Trigonal Sb4Se3Te3 from first principles

The starting structure is that of Sb2Te3 (R-3m), with 1/2 of the Te replaced by Se in one ordered arrangement.

The geometry is from r2SCAN+D3(BJ) (VASP, 450 eV cutoff) under symmetry constraints. Single-point runs followed with the hybrid HSE06+D3(BJ) (VASP) and mTASK (VASP). Values from rev-vdW-DF2 (VASP) follow a separate relaxation.

Computing times, on virtual CPUs of a shared Intel Xeon server
Method | k-points | One run
r2SCAN+D3(BJ) (VASP) | 7×7×7 | 4.9 min on 2 CPUs
rev-vdW-DF2 (VASP) | 7×7×7 | 3.4 min on 4 CPUs
r2SCAN+rVV10 (VASP) | 7×7×7 | 32 min on 2 CPUs
mTASK (VASP) | 7×7×7 | 4.6 min on 2 CPUs
r2SCANh (VASP) | 4×4×4 | 7.3 min on 16 CPUs
HSE06+D3(BJ) (VASP) | 4×4×4 | 9.8 min on 16 CPUs
One run is the wall time to compute the 10-atom cell from scratch, at fixed geometry with those k-points, plus any analysis of its bands, orbitals and charges, which differs between methods. Semilocal runs correct the energies, forces and stresses of HSE06+D3(BJ) (VASP) for a coarse k-mesh, and a single run's time leaves them out.

Spin-orbit coupling is left out of the properties listed below, though the crystal holds Sb and Te. mTASK is a more strongly nonlocal form of the meta-GGA TASK, made for the gaps of low-dimensional materials. The HSE06+D3(BJ) k-mesh is coarse, which can put its gap about 0.1 eV off.

data_Sb4Se3Te3
_symmetry_space_group_name_H-M 'R-3m'
_symmetry_Int_Tables_number 166
_cell_length_a 4.155
_cell_length_b 4.155
_cell_length_c 59.647
_cell_angle_alpha 90
_cell_angle_beta 90
_cell_angle_gamma 120
loop_
_atom_site_label
_atom_site_fract_x
_atom_site_fract_y
_atom_site_fract_z
Se1 0 0 0.3923
Se2 0 0 0.5
Sb1 0 0 0.2992
Sb2 0 0 0.1969
Te1 0 0 0.1072
Te2 0 0 0

Sb has 3 Se at 2.82 to 3.00 and 3 Te at 2.97 to 3.15 Å.

Property | Method and value
Band gap (eV) | r2SCAN+D3(BJ) gives 0.09, HSE06+D3(BJ) gives 0.21, rev-vdW-DF2 gives 0.00, mTASK gives 0.33
Formation energy (eV/atom) | r2SCAN+D3(BJ) gives −0.198, rev-vdW-DF2 gives −0.196
Volume per atom (Å³) | r2SCAN+D3(BJ) gives 29.73, rev-vdW-DF2 gives 29.76
Harmonic-mean electron mass (m_e) | mTASK gives 0.177
Harmonic-mean hole mass (m_e) | mTASK gives 0.15

The r2SCAN+D3(BJ) gap is so narrow that the bands may be crossed or inverted.